Relaxed structures: Ba2Mg3Si4

In Ba2Mg3Si4, one Ba atom in 8 (14-fold site) was replaced by Sr or Zr. All runs used one cell of 36 atoms, in which the atoms and the lattice relaxed.

Ba2Mg3Si4 (P-1), relaxed in r2SCAN:
{"group": "P-1", "cell": {"a": 4.63, "b": 6.47, "c": 15.679, "alpha": 94.56, "beta": 90.0, "gamma": 110.95}, "sites": [["Ba", "2i", 0.0595, 0.1193, 0.3654], ["Ba", "2i", 0.1584, 0.3167, 0.0898], ["Mg", "2i", 0.1043, 0.2085, 0.8448], ["Mg", "2i", 0.2192, 0.4385, 0.5688], ["Mg", "2i", 0.3388, 0.6775, 0.2948], ["Si", "2i", 0.2787, 0.5575, 0.7454], ["Si", "2i", 0.401, 0.8019, 0.4701], ["Si", "2i", 0.4406, 0.8813, 0.0576], ["Si", "2i", 0.4756, 0.9512, 0.7955]]}

Ba2Mg3Si4 (P-1), relaxed in PBEsol:
{"group": "P-1", "cell": {"a": 4.569, "b": 6.428, "c": 15.511, "alpha": 94.61, "beta": 90.01, "gamma": 110.81}, "sites": [["Ba", "2i", 0.059, 0.1178, 0.3653], ["Ba", "2i", 0.1572, 0.3145, 0.0904], ["Mg", "2i", 0.107, 0.214, 0.8462], ["Mg", "2i", 0.2198, 0.4398, 0.5689], ["Mg", "2i", 0.3378, 0.6757, 0.2948], ["Si", "2i", 0.2807, 0.5614, 0.746], ["Si", "2i", 0.4018, 0.8034, 0.4705], ["Si", "2i", 0.4386, 0.8778, 0.0569], ["Si", "2i", 0.4759, 0.9527, 0.7957]]}

Ba2Mg3Si4 (P-1), relaxed in HSE06:
{"group": "P-1", "cell": {"a": 4.624, "b": 6.454, "c": 15.628, "alpha": 85.37, "beta": 90.0, "gamma": 69.02}, "sites": [["Ba", "2i", 0.0591, 0.8815, 0.3654], ["Ba", "2i", 0.1575, 0.6855, 0.0902], ["Mg", "2i", 0.1052, 0.7893, 0.8456], ["Mg", "2i", 0.2193, 0.5612, 0.569], ["Mg", "2i", 0.3383, 0.3233, 0.2944], ["Si", "2i", 0.2797, 0.4409, 0.7458], ["Si", "2i", 0.4016, 0.1975, 0.4702], ["Si", "2i", 0.4398, 0.1197, 0.0572], ["Si", "2i", 0.4751, 0.0483, 0.7956]]}

Ba2Mg3Si4 (P-1), relaxed in HSEsol:
{"group": "P-1", "cell": {"a": 4.587, "b": 6.409, "c": 15.52, "alpha": 85.33, "beta": 90.0, "gamma": 69.04}, "sites": [["Ba", "2i", 0.0589, 0.8818, 0.3654], ["Ba", "2i", 0.157, 0.6863, 0.0904], ["Mg", "2i", 0.106, 0.788, 0.846], ["Mg", "2i", 0.2194, 0.561, 0.569], ["Mg", "2i", 0.3381, 0.3238, 0.2945], ["Si", "2i", 0.2802, 0.4398, 0.746], ["Si", "2i", 0.4017, 0.1971, 0.4704], ["Si", "2i", 0.4395, 0.1207, 0.057], ["Si", "2i", 0.4757, 0.0476, 0.7956]]}

Sr substituting for Ba (14-fold site) in Ba2Mg3Si4 (P-1), 1 in 8, relaxed in r2SCAN:
36
Lattice="-6.0282 2.3096 0.0033 6.0277 6.9274 -0.0036 1.3701 -4.6181 -15.5753" pbc="T T T"
Si 0.534 -2.321 -14.677
Si 0.575 2.325 -14.68
Sr -2.922 -2.311 -14.156
Ba 3.146 0.001 -14.175
Mg -0.117 -0.008 -13.181
Mg 5.906 2.317 -13.182
Si 1.371 -2.327 -12.398
Si 1.377 2.326 -12.396
Si -2.349 -0.019 -11.641
Si 3.68 2.327 -11.636
Mg -0.984 -2.311 -10.998
Mg -0.983 2.311 -11
Ba 1.587 0 -9.9
Ba 1.584 4.62 -9.892
Mg -1.863 -0.004 -8.868
Mg 4.164 2.313 -8.87
Si -0.473 2.309 -8.259
Si 5.561 4.619 -8.259
Si -4.185 0.001 -7.326
Si 1.841 2.309 -7.33
Mg -2.791 2.309 -6.716
Mg 3.239 4.619 -6.717
Ba -0.21 0 -5.687
Ba -0.211 4.618 -5.683
Mg 2.361 2.308 -4.588
Mg 2.359 6.929 -4.591
Si -2.305 2.308 -3.952
Si 3.723 4.619 -3.957
Si 0.007 2.307 -3.168
Si 0.007 6.933 -3.171
Mg -4.541 2.311 -2.391
Mg 1.48 4.618 -2.404
Ba -1.776 4.619 -1.387
Ba 4.244 6.929 -1.397
Si 0.8 2.29 -0.859
Si 0.819 6.946 -0.869

Sr substituting for Ba (14-fold site) in Ba2Mg3Si4 (P-1), 1 in 8, relaxed in PBEsol:
36
Lattice="-5.9902 2.2802 0.0079 5.9911 6.843 -0.0086 1.3732 -4.5603 -15.4143" pbc="T T T"
Si 0.524 -2.292 -14.54
Si 0.559 2.292 -14.541
Sr -2.902 -2.281 -13.998
Ba 3.123 0.002 -14.02
Mg -0.135 -0.005 -13.065
Mg 5.85 2.289 -13.072
Si 1.363 -2.292 -12.274
Si 1.368 2.3 -12.271
Si -2.344 -0.018 -11.525
Si 3.646 2.3 -11.525
Mg -0.978 -2.282 -10.881
Mg -0.98 2.282 -10.885
Ba 1.577 0.001 -9.798
Ba 1.577 4.563 -9.79
Mg -1.852 -0.003 -8.777
Mg 4.138 2.285 -8.783
Si -0.456 2.282 -8.168
Si 5.541 4.564 -8.172
Si -4.16 0 -7.252
Si 1.829 2.281 -7.26
Mg -2.76 2.281 -6.642
Mg 3.232 4.562 -6.647
Ba -0.198 0 -5.629
Ba -0.198 4.561 -5.624
Mg 2.359 2.28 -4.541
Mg 2.357 6.844 -4.544
Si -2.268 2.279 -3.901
Si 3.722 4.563 -3.91
Si 0.017 2.275 -3.133
Si 0.018 6.846 -3.135
Mg 1.504 4.56 -2.357
Mg -4.48 2.282 -2.342
Ba -1.749 4.562 -1.382
Ba 4.235 6.844 -1.396
Si 0.818 2.265 -0.841
Si 0.836 6.861 -0.85

Sr substituting for Ba (14-fold site) in Ba2Mg3Si4 (P-1), 1 in 8, relaxed in HSE06:
36
Lattice="-6.0105 2.3073 0.0078 6.0099 6.9203 -0.0088 1.3782 -4.6122 -15.5251" pbc="T T T"
Si 0.54 -2.314 -14.637
Si 0.576 2.324 -14.639
Sr -2.908 -2.308 -14.105
Ba 3.134 0.001 -14.124
Mg 5.889 2.314 -13.155
Mg -0.118 -0.006 -13.148
Si 1.372 -2.326 -12.36
Si 1.378 2.318 -12.358
Si -2.341 -0.016 -11.605
Si 3.671 2.326 -11.606
Mg -0.977 -2.307 -10.966
Mg -0.976 2.31 -10.97
Ba 1.587 0 -9.867
Ba 1.583 4.616 -9.861
Mg -1.852 -0.004 -8.839
Mg 4.157 2.312 -8.846
Si -0.462 2.306 -8.23
Si 5.554 4.613 -8.235
Si -4.17 0.003 -7.3
Si 1.837 2.309 -7.309
Mg -2.776 2.308 -6.689
Mg 3.236 4.615 -6.696
Ba -0.202 0 -5.669
Ba -0.201 4.614 -5.665
Mg 2.361 2.306 -4.569
Mg 2.359 6.922 -4.572
Si -2.288 2.305 -3.932
Si 3.722 4.614 -3.941
Si 0.012 2.309 -3.158
Si 0.011 6.931 -3.161
Mg -4.515 2.309 -2.369
Mg 1.488 4.614 -2.386
Ba -1.757 4.615 -1.389
Ba 4.247 6.923 -1.402
Si 0.803 2.289 -0.853
Si 0.821 6.935 -0.862

Sr substituting for Ba (14-fold site) in Ba2Mg3Si4 (P-1), 1 in 8, relaxed in HSEsol:
36
Lattice="-5.97 2.2886 0.0106 5.9699 6.8656 -0.0111 1.3759 -4.5762 -15.4184" pbc="T T T"
Si 0.538 -2.297 -14.54
Si 0.572 2.302 -14.542
Sr -2.889 -2.29 -14.003
Ba 3.114 0.001 -14.025
Mg -0.118 -0.006 -13.064
Mg 5.847 2.295 -13.073
Si 1.364 -2.305 -12.274
Si 1.369 2.302 -12.272
Si -2.326 -0.017 -11.525
Si 3.644 2.307 -11.528
Mg -0.968 -2.29 -10.887
Mg -0.968 2.29 -10.891
Ba 1.578 0 -9.799
Ba 1.574 4.579 -9.792
Mg -1.837 -0.005 -8.777
Mg 4.132 2.293 -8.786
Si -0.454 2.287 -8.171
Si 5.523 4.577 -8.178
Si 1.826 2.29 -7.261
Si -4.14 0.002 -7.249
Mg 3.219 4.578 -6.65
Mg -2.753 2.289 -6.641
Ba -0.196 0 -5.63
Ba -0.195 4.576 -5.625
Mg 2.351 2.287 -4.54
Mg 2.349 6.867 -4.543
Si -2.263 2.286 -3.902
Si 3.706 4.577 -3.914
Si 0.018 2.288 -3.136
Si 0.018 6.874 -3.139
Mg 1.489 4.577 -2.363
Mg -4.475 2.291 -2.345
Ba -1.738 4.578 -1.381
Ba 4.225 6.867 -1.398
Si 0.822 6.881 -0.853
Si 0.805 2.271 -0.844

Zr substituting for Ba (14-fold site) in Ba2Mg3Si4 (P-1), 1 in 8, relaxed in r2SCAN:
36
Lattice="-6.0377 2.2722 0.0216 6.0468 6.8406 -0.0165 1.4121 -4.5636 -15.4403" pbc="T T T"
Si 0.622 -2.366 -14.572
Si 0.597 2.322 -14.551
Zr -3.425 -2.294 -14.031
Ba 3.146 -0.006 -14.033
Mg 5.776 2.339 -13.158
Mg -0.138 -0.086 -13.141
Si 1.435 -2.413 -12.336
Si 1.404 2.45 -12.324
Si -2.314 -0.06 -11.586
Si 3.664 2.33 -11.582
Mg -0.98 -2.296 -10.952
Mg -0.965 2.286 -10.938
Ba 1.603 -0.005 -9.856
Ba 1.603 4.564 -9.831
Mg -1.844 -0.02 -8.801
Mg 4.191 2.296 -8.804
Si -0.458 2.275 -8.201
Si 5.606 4.558 -8.212
Si -4.171 -0.004 -7.258
Si 1.869 2.28 -7.276
Mg -2.763 2.272 -6.654
Mg 3.29 4.56 -6.663
Ba -0.161 -0.004 -5.63
Ba -0.145 4.556 -5.593
Mg 2.441 2.271 -4.529
Mg 2.429 6.841 -4.54
Si -2.228 2.263 -3.884
Si 3.805 4.565 -3.91
Si 0.105 2.261 -3.074
Si 0.093 6.833 -3.057
Mg 1.561 4.55 -2.353
Mg -4.473 2.268 -2.325
Ba 4.27 6.847 -1.368
Ba -1.698 4.531 -1.34
Si 0.928 2.151 -0.747
Si 0.908 6.972 -0.722

Zr substituting for Ba (14-fold site) in Ba2Mg3Si4 (P-1), 1 in 8, relaxed in PBEsol:
36
Lattice="-6.0055 2.2403 0.036 6.0138 6.7425 -0.0332 1.4437 -4.4948 -15.2781" pbc="T T T"
Si 0.651 -2.325 -14.442
Si 0.6 2.301 -14.424
Ba 3.129 -0.001 -13.871
Zr -3.342 -2.258 -13.783
Mg 5.709 2.314 -13.076
Mg -0.155 -0.078 -13.031
Si 1.416 -2.382 -12.198
Si 1.368 2.409 -12.191
Si -2.319 -0.081 -11.481
Si 3.617 2.319 -11.488
Mg -0.966 -2.266 -10.818
Mg -0.976 2.257 -10.822
Ba 1.593 0 -9.764
Ba 1.593 4.497 -9.735
Mg -1.836 -0.02 -8.714
Mg 4.168 2.266 -8.729
Si -0.437 2.246 -8.111
Si 5.602 4.496 -8.129
Si -4.139 -0.004 -7.18
Si 1.862 2.248 -7.216
Mg -2.719 2.244 -6.578
Mg 3.302 4.494 -6.6
Ba -0.129 -0.001 -5.573
Ba -0.113 4.492 -5.528
Mg 2.459 2.241 -4.492
Mg 2.444 6.744 -4.505
Si 3.835 4.502 -3.868
Si -2.159 2.233 -3.836
Si 0.146 2.227 -3.033
Si 0.128 6.741 -3.02
Mg -4.383 2.235 -2.286
Mg 1.612 4.488 -2.29
Ba 4.296 6.753 -1.388
Ba -1.646 4.467 -1.339
Si 0.982 2.108 -0.717
Si 0.943 6.879 -0.694

Zr substituting for Ba (14-fold site) in Ba2Mg3Si4 (P-1), 1 in 8, relaxed in HSE06:
36
Lattice="-6.0123 2.2701 0.0314 6.0224 6.837 -0.026 1.4309 -4.5612 -15.3816" pbc="T T T"
Si 0.624 -2.362 -14.532
Si 0.606 2.302 -14.503
Ba 3.131 -0.006 -13.974
Zr -3.377 -2.283 -13.94
Mg 5.744 2.339 -13.151
Mg -0.146 -0.095 -13.121
Si 1.433 -2.408 -12.294
Si 1.412 2.473 -12.282
Si 3.657 2.327 -11.551
Si -2.302 -0.068 -11.547
Mg -0.969 -2.298 -10.913
Mg -0.947 2.281 -10.905
Ba 1.602 -0.005 -9.82
Ba 1.602 4.563 -9.802
Mg -1.825 -0.026 -8.765
Mg 4.186 2.298 -8.777
Si -0.442 2.273 -8.164
Si 5.601 4.556 -8.188
Si 1.868 2.279 -7.252
Si -4.142 -0.005 -7.224
Mg -2.738 2.269 -6.619
Mg 3.29 4.559 -6.641
Ba -0.143 -0.007 -5.606
Ba -0.126 4.555 -5.567
Mg 2.447 2.269 -4.507
Mg 2.436 6.837 -4.518
Si -2.198 2.26 -3.856
Si 3.81 4.564 -3.892
Si 0.121 2.256 -3.06
Si 0.108 6.822 -3.04
Mg -4.429 2.267 -2.288
Mg 1.576 4.546 -2.325
Ba 4.282 6.837 -1.371
Ba -1.665 4.528 -1.343
Si 0.934 2.162 -0.732
Si 0.916 6.969 -0.701

Zr substituting for Ba (14-fold site) in Ba2Mg3Si4 (P-1), 1 in 8, relaxed in HSEsol:
36
Lattice="-5.9681 2.2541 0.0395 5.9763 6.7839 -0.036 1.4436 -4.5239 -15.2749" pbc="T T T"
Si 0.63 -2.337 -14.436
Si 0.616 2.294 -14.412
Ba 3.117 -0.004 -13.874
Zr -3.318 -2.261 -13.816
Mg 5.706 2.321 -13.08
Mg -0.136 -0.084 -13.036
Si 1.426 -2.389 -12.206
Si 1.404 2.447 -12.197
Si -2.28 -0.073 -11.471
Si 3.635 2.314 -11.479
Mg -0.949 -2.279 -10.83
Mg -0.936 2.265 -10.828
Ba 1.597 -0.004 -9.755
Ba 1.597 4.527 -9.736
Mg -1.805 -0.026 -8.704
Mg 4.162 2.282 -8.725
Si -0.429 2.257 -8.107
Si 5.571 4.521 -8.136
Si -4.101 -0.003 -7.17
Si 1.861 2.262 -7.208
Mg -2.706 2.254 -6.569
Mg 3.277 4.524 -6.6
Ba -0.13 -0.005 -5.569
Ba -0.111 4.521 -5.527
Mg 2.441 2.253 -4.482
Mg 2.427 6.786 -4.495
Si 3.795 4.53 -3.869
Si -2.165 2.246 -3.826
Si 0.135 2.24 -3.036
Si 0.12 6.774 -3.021
Mg -4.377 2.251 -2.261
Mg 1.58 4.513 -2.298
Ba 4.262 6.785 -1.379
Ba -1.642 4.498 -1.338
Si 0.937 2.14 -0.717
Si 0.921 6.915 -0.693
